Relaxed structures: Rb3LuP2O8

One point defect at a time was put into Rb3LuP2O8: P vacancy; Rb vacancy (7-fold site). The perfect cell has 42 atoms. Its lattice was held, and the atoms relaxed.

Rb3LuP2O8 (P-3m1), relaxed in r2SCAN:
{"group": "P-3m1", "cell": {"a": 5.644, "c": 8.08}, "sites": [["Lu", "1b", 0, 0, 0.5], ["O", "2d", "1/3", "2/3", 0.9097], ["O", "6i", 0.1841, 0.3682, 0.6563], ["P", "2d", "1/3", "2/3", 0.7222], ["Rb", "1a", 0, 0, 0], ["Rb", "2d", "1/3", "2/3", 0.2467]]}

Rb3LuP2O8 (P-3m1), relaxed in PBEsol:
{"group": "P-3m1", "cell": {"a": 5.639, "c": 8.017}, "sites": [["Lu", "1b", 0, 0, 0.5], ["O", "2d", "1/3", "2/3", 0.9143], ["O", "6i", 0.1833, 0.3666, 0.6574], ["P", "2d", "1/3", "2/3", 0.7246], ["Rb", "1a", 0, 0, 0], ["Rb", "2d", "1/3", "2/3", 0.251]]}

Rb3LuP2O8 (P-3m1), relaxed in r2SCAN+D4:
{"group": "P-3m1", "cell": {"a": 5.636, "c": 8.025}, "sites": [["Lu", "1b", 0, 0, 0.5], ["O", "2d", "1/3", "2/3", 0.088], ["O", "6i", 0.184, 0.3681, 0.343], ["P", "2d", "1/3", "2/3", 0.2766], ["Rb", "1a", 0, 0, 0], ["Rb", "2d", "1/3", "2/3", 0.7509]]}

A neutral P vacancy in Rb3LuP2O8 (P-3m1), 42-atom cell, spin-polarized, relaxed in r2SCAN (doubtful: the result may have an error that comes from the set-up or the analysis):
41
Lattice="0 9.7759 0 8.4661 -4.8879 0 -5.6441 0 -8.0802" pbc="T T T"
Rb 0.332 0.271 -8.054
Rb 2.71 4.959 -7.987
O 3.01 1.623 -7.298
O -3.088 1.758 -7.307
O -0.12 6.418 -7.227
Rb 2.863 -1.672 -6.138
Rb -2.747 8.106 -6.062
Rb 0.038 3.272 -6.033
P -2.832 1.628 -5.814
P 2.894 1.59 -5.78
P 0.034 6.499 -5.72
O -1.511 0.873 -5.571
O 0.105 -1.804 -5.264
O 1.603 0.855 -5.349
O 1.338 5.782 -5.265
O 4.459 -4.04 -5.153
O 4.118 0.838 -5.195
O -2.758 3.049 -5.177
O 2.876 3.041 -5.217
O -1.183 5.804 -5.05
Lu -0.036 0.03 -4.032
Lu 2.856 4.842 -3.967
Lu 5.676 -0.022 -3.934
O 3.072 -1.789 -3.135
O -0.149 2.052 -3.149
O -1.846 8.856 -3.138
O 5.501 1.751 -2.652
O 1.221 4.116 -2.689
O 4.141 -1.084 -2.567
O 2.99 6.695 -2.595
O 4.2 3.918 -2.504
O -1.309 4.172 -2.497
O 1.021 -0.572 -2.365
P -0.038 3.308 -2.263
P 5.585 3.249 -2.249
Rb 2.702 1.441 -2.004
Rb 0.117 6.725 -2.047
Rb 5.697 -3.305 -1.852
O 0.045 2.95 -0.79
O 5.942 3.351 -0.773
Rb 2.731 4.589 -0.005

A neutral P vacancy in Rb3LuP2O8 (P-3m1), 42-atom cell, spin-polarized, relaxed in PBEsol (doubtful: the result may have an error that comes from the set-up or the analysis):
41
Lattice="0 9.7668 0 8.4583 -4.8834 0 -5.6389 0 -8.0171" pbc="T T T"
Rb 0.356 0.331 -7.987
Rb 2.733 4.937 -7.941
O 3.045 1.615 -7.275
O -3.135 1.799 -7.27
O -0.137 6.354 -7.189
Rb 2.856 -1.677 -6.085
Rb 0.033 3.278 -5.966
Rb -2.735 8.103 -5.95
P -2.841 1.637 -5.78
P 2.898 1.581 -5.753
P 0.036 6.488 -5.683
O -1.511 0.875 -5.575
O 0.108 -1.788 -5.264
O 1.59 0.852 -5.342
O 2.877 3.041 -5.183
O 1.35 5.782 -5.211
O 4.448 -4.038 -5.1
O 4.115 0.822 -5.142
O -2.756 3.056 -5.116
O -1.179 5.807 -4.975
Lu -0.035 0.033 -4.001
Lu 5.683 -0.016 -3.896
Lu 2.854 4.817 -3.938
O -0.165 2.081 -3.181
O -1.87 8.837 -3.162
O 3.109 -1.812 -3.088
O 5.469 1.735 -2.613
O 1.223 4.131 -2.649
O 3.012 6.682 -2.551
O 4.149 -1.106 -2.517
O 0.992 -0.552 -2.359
O 4.178 3.918 -2.45
O -1.319 4.19 -2.44
P 5.577 3.244 -2.225
P -0.044 3.306 -2.242
Rb 0.126 6.749 -2.062
Rb 2.675 1.425 -1.996
Rb 5.722 -3.32 -1.836
O 0.042 2.895 -0.776
O 5.982 3.354 -0.756
Rb 2.692 4.582 -0.006

A neutral P vacancy in Rb3LuP2O8 (P-3m1), 42-atom cell, spin-polarized, relaxed in r2SCAN+D4 (doubtful: the result may have an error that comes from the set-up or the analysis):
41
Lattice="0 9.7614 0 8.4536 -4.8807 0 -5.6358 0 -8.0253" pbc="T T T"
Rb 0.315 0.259 -7.991
Rb -2.897 4.597 -8.022
Rb 2.701 4.954 -7.93
O 3.005 1.615 -7.265
O -3.073 1.758 -7.272
O -0.142 6.41 -7.195
Rb 2.866 -1.667 -6.087
Rb -2.742 8.095 -6.066
Rb 0.04 3.266 -5.98
P -2.822 1.624 -5.78
P 2.893 1.588 -5.748
P 0.03 6.49 -5.691
O -1.503 0.868 -5.536
O 1.606 0.854 -5.308
O 0.109 -1.798 -5.238
O 4.12 0.84 -5.166
O 2.876 3.041 -5.191
O 1.338 5.774 -5.246
O 4.455 -4.036 -5.122
O -2.749 3.042 -5.137
O -1.179 5.799 -5.008
Lu -0.034 0.025 -4.002
Lu 5.666 -0.021 -3.9
Lu 2.852 4.838 -3.941
O 3.06 -1.781 -3.106
O -0.151 2.043 -3.122
O -1.842 8.837 -3.116
O 1.216 4.109 -2.674
O 5.491 1.745 -2.617
O 2.978 6.686 -2.569
O 4.129 -1.076 -2.537
O 4.193 3.914 -2.482
O -1.31 4.161 -2.47
O 1.025 -0.58 -2.336
P 5.576 3.244 -2.224
P -0.038 3.3 -2.239
Rb 2.696 1.444 -2
Rb 0.11 6.708 -2.037
Rb 5.685 -3.299 -1.86
O 0.051 2.943 -0.768
O 5.933 3.355 -0.749

A neutral Rb vacancy (7-fold site) in Rb3LuP2O8 (P-3m1), 42-atom cell, spin-polarized, relaxed in r2SCAN:
{"group": "R3", "cell": {"a": 9.776, "c": 24.24}, "sites": [["Lu", "9b", 0.0027, 0.6679, 0.499], ["O", "3a", 0, 0, 0.3006], ["O", "3a", 0, 0, 0.6355], ["O", "3a", 0, 0, 0.969], ["O", "9b", 0.0013, 0.3278, 0.697], ["O", "9b", 0.0033, 0.8527, 0.2165], ["O", "9b", 0.0041, 0.4839, 0.1151], ["O", "9b", 0.1494, 0.3364, 0.7826], ["O", "9b", 0.1499, 0.1487, 0.5515], ["O", "9b", 0.1507, 0.3337, 0.1124], ["O", "9b", 0.1507, 0.1484, 0.8856], ["P", "3a", 0, 0, 0.238], ["P", "3a", 0, 0, 0.5728], ["P", "3a", 0, 0, 0.9063], ["P", "9b", 0, 0.3322, 0.7598], ["Rb", "3a", 0, 0, 0.0801], ["Rb", "3a", 0, 0, 0.4115], ["Rb", "9b", 0.001, 0.72, 0.6744], ["Rb", "9b", 0.0056, 0.334, 0.9181]]}

A neutral Rb vacancy (7-fold site) in Rb3LuP2O8 (P-3m1), 42-atom cell, spin-polarized, relaxed in PBEsol:
{"group": "R3", "cell": {"a": 9.767, "c": 24.051}, "sites": [["Lu", "9b", 0.001, 0.6655, 0.1676], ["O", "3a", 0, 0, 0.0313], ["O", "3a", 0, 0, 0.3632], ["O", "3a", 0, 0, 0.6965], ["O", "9b", 0.0003, 0.4855, 0.5553], ["O", "9b", 0.0023, 0.851, 0.7815], ["O", "9b", 0.0024, 0.8508, 0.4478], ["O", "9b", 0.0039, 0.4836, 0.8839], ["O", "9b", 0.01, 0.3419, 0.3043], ["O", "9b", 0.1515, 0.3385, 0.5515], ["O", "9b", 0.1518, 0.1476, 0.1165], ["P", "3a", 0, 0, 0.0946], ["P", "3a", 0, 0, 0.4267], ["P", "3a", 0, 0, 0.7599], ["P", "9b", 0.0011, 0.3344, 0.2409], ["Rb", "3a", 0, 0, 0.2524], ["Rb", "3a", 0, 0, 0.9206], ["Rb", "9b", 0.0002, 0.3395, 0.7499], ["Rb", "9b", 0.0587, 0.6673, 0.3247]]}

A neutral Rb vacancy (7-fold site) in Rb3LuP2O8 (P-3m1), 42-atom cell, spin-polarized, relaxed in r2SCAN+D4:
{"group": "R3", "cell": {"a": 9.761, "c": 24.076}, "sites": [["Lu", "9b", 0.003, 0.6677, 0.1657], ["O", "3a", 0, 0, 0.303], ["O", "3a", 0, 0, 0.6368], ["O", "3a", 0, 0, 0.9682], ["O", "9b", 0.0011, 0.3283, 0.3629], ["O", "9b", 0.0031, 0.8525, 0.8835], ["O", "9b", 0.0039, 0.484, 0.7815], ["O", "9b", 0.1494, 0.3361, 0.449], ["O", "9b", 0.1499, 0.1489, 0.2184], ["O", "9b", 0.1507, 0.3338, 0.7791], ["O", "9b", 0.1508, 0.1486, 0.5527], ["P", "3a", 0, 0, 0.24], ["P", "3a", 0, 0, 0.5736], ["P", "3a", 0, 0, 0.9052], ["P", "9b", 0.0012, 0.3346, 0.0927], ["Rb", "3a", 0, 0, 0.0792], ["Rb", "3a", 0, 0, 0.7479], ["Rb", "9b", 0.0013, 0.7169, 0.3403], ["Rb", "9b", 0.0053, 0.3341, 0.5839]]}
